Relaxed structures: WMoTe4

Sheets with different numbers of (001) layers were taken from layered WMoTe4, stacked as in the bulk. Indices refer to the conventional cell of the ordered crystal (Pm). Each sheet stands free in vacuum, and its atoms and in-plane lattice relaxed.

A sheet of WMoTe4 (Pm), 1 layer, relaxed in PBE+D3(BJ) (GPAW):
6
Lattice="3.4251 0 0 0 6.2732 0 0 0 17.1608" pbc="T T F"
Te 1.713 0.502 6.501
Te 0 3.588 7.093
Mo 0 1.142 8.483
W 1.713 5.153 8.675
Te 1.713 2.712 10.066
Te 0 5.79 10.661

A sheet of WMoTe4 (Pm), 2 layers, relaxed in PBE+D3(BJ) (GPAW):
12
Lattice="3.443 0 0 0 6.2679 0 0 0 23.8645" pbc="T T F"
Te 1.721 0.495 6.458
Te 0 3.594 7.049
Mo 0 1.141 8.43
W 1.721 5.15 8.641
Te 1.721 2.698 9.984
Te 0 5.806 10.619
Te 0 3.062 13.255
Te 1.721 6.255 13.885
W 1.721 2.433 15.238
Mo 0 4.69 15.437
Te 0 0.871 16.822
Te 1.721 4.051 17.413
